Relaxed structures: BiSbSTe2

In a sheet of BiSbSTe2, every Sb atom was replaced by Sc or In. Each began in the structure of BiSbSTe2, and the atoms and the in-plane lattice relaxed within its symmetry.

A sheet of BiSbSTe2, relaxed in PBE (VASP):
5
Lattice="4.2377 0 0 -2.1188 3.67 0 0 0 20.2366" pbc="T T F"
S 0 2.447 6.505
Sb 2.119 1.223 7.722
Te 0 0 9.757
Bi 0 2.447 11.92
Te 2.119 1.223 13.75

A sheet of BiScSTe2, relaxed in PBE (VASP):
5
Lattice="4.1539 0 0 -2.0769 3.5974 0 0 0 20.2327" pbc="T T F"
S 0 2.398 6.763
Sc 2.077 1.199 7.689
Te 0 0 9.637
Bi 0 2.398 11.848
Te 2.077 1.199 13.683

A sheet of BiInSTe2, relaxed in PBE (VASP):
5
Lattice="4.1883 0 0 -2.0941 3.6272 0 0 0 20.2895" pbc="T T F"
S 0 2.418 6.629
In 2.094 1.209 7.72
Te 0 0 9.741
Bi 0 2.418 11.914
Te 2.094 1.209 13.752
